Relaxed structures: TaNbC2

One point defect at a time was put into TaNbC2: Ta vacancy (site 1 of 3); Ta vacancy (site 2 of 3). The perfect cell has 36 atoms. Its lattice was held, and the atoms relaxed.

TaNbC2 (P3), relaxed in r2SCAN (VASP):
{"group": "P3", "cell": {"a": 5.306, "c": 6.001}, "sites": [["C", "3d", 0.4054, 0.0004, 0.7474], ["C", "3d", 0.4056, 0.0004, 0.2528], ["Nb", "1a", 0, 0, 0.2349], ["Nb", "1a", 0, 0, 0.7651], ["Nb", "1b", "1/3", "2/3", 0.9998], ["Ta", "1b", "1/3", "2/3", 0.4998], ["Ta", "1c", "2/3", "1/3", 0.4999], ["Ta", "1c", "2/3", "1/3", 0.9998]]}

TaNbC2 (P3), relaxed in PBEsol (VASP):
{"group": "P3", "cell": {"a": 5.255, "c": 5.983}, "sites": [["C", "3d", 0.0001, 0.4073, 0.7483], ["C", "3d", 0.0001, 0.4073, 0.2516], ["Nb", "1a", 0, 0, 0.2378], ["Nb", "1a", 0, 0, 0.762], ["Nb", "1c", "2/3", "1/3", 0.0002], ["Ta", "1b", "1/3", "2/3", 0.0001], ["Ta", "1b", "1/3", "2/3", 0.5001], ["Ta", "1c", "2/3", "1/3", 0.5001]]}

A neutral Ta vacancy (site 1 of 3) in TaNbC2 (P3), 36-atom cell, relaxed in r2SCAN (VASP):
{"group": "R3", "cell": {"a": 9.19, "c": 18.002}, "sites": [["C", "9b", 0.1721, 0.4806, 0.5833], ["C", "9b", 0.1796, 0.4737, 0.7466], ["C", "9b", 0.182, 0.7594, 0.4524], ["C", "9b", 0.194, 0.0557, 0.4153], ["C", "9b", 0.1982, 0.0721, 0.2494], ["C", "9b", 0.2105, 0.4453, 0.2414], ["Nb", "9b", 0.0013, 0.3509, 0.9956], ["Nb", "9b", 0.0192, 0.7124, 0.0741], ["Nb", "9b", 0.0257, 0.6671, 0.5756], ["Ta", "3a", 0, 0, 0.1667], ["Ta", "3a", 0, 0, 0.3336], ["Ta", "3a", 0, 0, 0.5038], ["Ta", "3a", 0, 0, 0.8313], ["Ta", "3a", 0, 0, 0.9964], ["Ta", "9b", 0.0036, 0.3426, 0.8334]]}

A neutral Ta vacancy (site 1 of 3) in TaNbC2 (P3), 36-atom cell, relaxed in PBEsol (VASP):
{"group": "R3", "cell": {"a": 9.103, "c": 17.95}, "sites": [["C", "9b", 0.1704, 0.4819, 0.9165], ["C", "9b", 0.1779, 0.4755, 0.0796], ["C", "9b", 0.1788, 0.7597, 0.7871], ["C", "9b", 0.1935, 0.0539, 0.7483], ["C", "9b", 0.198, 0.0705, 0.5831], ["C", "9b", 0.2119, 0.4472, 0.576], ["Nb", "9b", 0.0183, 0.3341, 0.6627], ["Nb", "9b", 0.0194, 0.7156, 0.4067], ["Nb", "9b", 0.0289, 0.6678, 0.9074], ["Ta", "3a", 0, 0, 0.1645], ["Ta", "3a", 0, 0, 0.3293], ["Ta", "3a", 0, 0, 0.4996], ["Ta", "3a", 0, 0, 0.6665], ["Ta", "3a", 0, 0, 0.8367], ["Ta", "9b", 0.0037, 0.3439, 0.1671]]}

A neutral Ta vacancy (site 2 of 3) in TaNbC2 (P3), 36-atom cell, relaxed in r2SCAN (VASP):
{"group": "R3", "cell": {"a": 9.19, "c": 18.002}, "sites": [["C", "9b", 0.1749, 0.4792, 0.7502], ["C", "9b", 0.1762, 0.7529, 0.6224], ["C", "9b", 0.18, 0.4724, 0.9124], ["C", "9b", 0.1925, 0.474, 0.2483], ["C", "9b", 0.1983, 0.073, 0.4153], ["C", "9b", 0.2064, 0.448, 0.4095], ["Nb", "9b", 0.0032, 0.34, 0.9991], ["Nb", "9b", 0.0209, 0.7135, 0.2411], ["Nb", "9b", 0.0216, 0.6691, 0.7422], ["Ta", "3a", 0, 0, 0.163], ["Ta", "3a", 0, 0, 0.333], ["Ta", "3a", 0, 0, 0.4994], ["Ta", "3a", 0, 0, 0.6691], ["Ta", "3a", 0, 0, 0.9998], ["Ta", "9b", 0.0036, 0.3489, 0.1603]]}

A neutral Ta vacancy (site 2 of 3) in TaNbC2 (P3), 36-atom cell, relaxed in PBEsol (VASP):
{"group": "R3", "cell": {"a": 9.103, "c": 17.95}, "sites": [["C", "9b", 0.1717, 0.4813, 0.0832], ["C", "9b", 0.176, 0.7563, 0.9557], ["C", "9b", 0.1782, 0.4746, 0.2458], ["C", "9b", 0.1924, 0.4738, 0.5815], ["C", "9b", 0.198, 0.0711, 0.7491], ["C", "9b", 0.2091, 0.4491, 0.7435], ["Nb", "9b", 0.0035, 0.3425, 0.3332], ["Nb", "9b", 0.02, 0.7154, 0.5735], ["Nb", "9b", 0.0263, 0.6692, 0.0743], ["Ta", "3a", 0, 0, 0.0022], ["Ta", "3a", 0, 0, 0.3323], ["Ta", "3a", 0, 0, 0.496], ["Ta", "3a", 0, 0, 0.6659], ["Ta", "3a", 0, 0, 0.8327], ["Ta", "9b", 0.001, 0.3496, 0.4948]]}
